Computed properties of Nb2AuCuSi4 (P-4m2)

Nb2AuCuSi4 was built from Zr2AuCuSi4 (P-4m2; itself made from ZrCuSi2 by substitution) by replacing Zr by Nb.

Method
The DFT code relaxed the cell in PBEsol, with the DFT code's soft PAW datasets, plane waves to 420 eV, Gaussian smearing of 0.1 eV. A copy was also relaxed with the machine-learned potential PET-MAD-S 1.6.

Computing times, on virtual CPUs of a shared Intel Xeon (Granite Rapids) server
Method | k-points | One run
PBEsol | 9×9×4 | 58 s on 1 CPU
PET-MAD-S 1.6 | n/a | under 1 s on 1 CPU
One run is the wall time to compute the 8-atom cell from scratch, at fixed geometry with those k-points, plus any analysis of its bands, orbitals and charges, which differs between methods.

The density of states is a broadened average over interpolated bands, and can be 20% or more from the value at the Fermi level itself.

Properties
Property | Method and value
Formation energy (eV/atom) | PBEsol gives −0.465, PET-MAD-S 1.6 gives −0.359
Volume per atom (Å³) | PBEsol gives 14.57, PET-MAD-S 1.6 gives 14.84
Bulk modulus (GPa) | PET-MAD-S 1.6 gives 146
Density of states at E_F (states/eV per atom) | PBEsol gives 0.18

It has no band gap in PBEsol, and the states at the Fermi level are mainly Nb d.

Stability
At 0 K, PET-MAD-S 1.6 finds no imaginary vibration in a supercell of 32 atoms.

Structure
{"space_group": "P-4m2 (No. 115)", "abc_angstrom": [3.609, 3.609, 8.949], "angles": [90, 90, 90], "sites": [["Si", "2g", 0, 0.5, 0.1998], ["Si", "1c", 0.5, 0.5, 0.5], ["Si", "1d", 0, 0, 0.5], ["Cu", "1b", 0.5, 0.5, 0], ["Nb", "2g", 0.5, 0, 0.2817], ["Au", "1a", 0, 0, 0]]}